Monoclinic Ge2Sb2SeSTe3 from first principles

This crystal was modelled from Ge2Sb2Se2Te3 (Cm; itself made from Ge2Sb2Te5 by substitution) by replacing 50% of the Se by S in an ordered pattern.

How was it computed?
We optimised the atoms and lattice with plane-wave PBEsol in GPAW, keeping the symmetry. We then ran the hybrid HSE06 (VASP) on the result. For comparison we relaxed it with the machine-learned potential PET-MAD-S 1.6.

Computing times, on virtual CPUs of a shared server
Method | k-points | One run
PBEsol (GPAW) | 5×5×4 | 5.9 min on 2 CPUs
mBJ (VASP) | 5×5×4 | not given
HSE06 (VASP) | 3×3×2 | not given
PET-MAD-S 1.6 | n/a | under 1 s on 1 CPU
One run is the wall time to compute the 9-atom cell from scratch, at fixed geometry with those k-points, plus any analysis of its bands, orbitals and charges, which differs between methods.

A machine-learned potential finds that this structure, once disturbed, distorts and gains at least 10 meV per atom. Spin-orbit coupling is left out of the properties listed below, though the crystal holds Te. The formation energy's elemental references include the S8 molecule.

Where are the atoms?
data_Ge2Sb2SeSTe3
_symmetry_space_group_name_H-M 'Cm'
_symmetry_Int_Tables_number 8
_cell_length_a 13.077
_cell_length_b 5.784
_cell_length_c 9.309
_cell_angle_alpha 90
_cell_angle_beta 134.55
_cell_angle_gamma 90
loop_
_atom_site_label
_atom_site_fract_x
_atom_site_fract_y
_atom_site_fract_z
Ge1 0.5278 0 0.0296
Ge2 0.2824 0 0.209
S1 0.372 0 0.5579
Se1 0.7974 0 0.2035
Sb1 0.1224 0 0.4308
Sb2 0.9101 0 0.5899
Te1 0.2113 0 0.8146
Te2 0.9876 0 0.9835
Te3 0.5889 0 0.3813

What does the calculation predict?
Band gap (eV): PBEsol gives 0.02, HSE06 gives 0.17
Formation energy (eV/atom): PBEsol gives −0.100, PET-MAD-S 1.6 gives −0.079
Volume per atom (Å³): PBEsol gives 27.88, PET-MAD-S 1.6 gives 30.21

What is known of its stability?
At 0 K, PET-MAD-S 1.6 finds it unstable, with imaginary vibration at the zone centre (down to 102i cm⁻¹).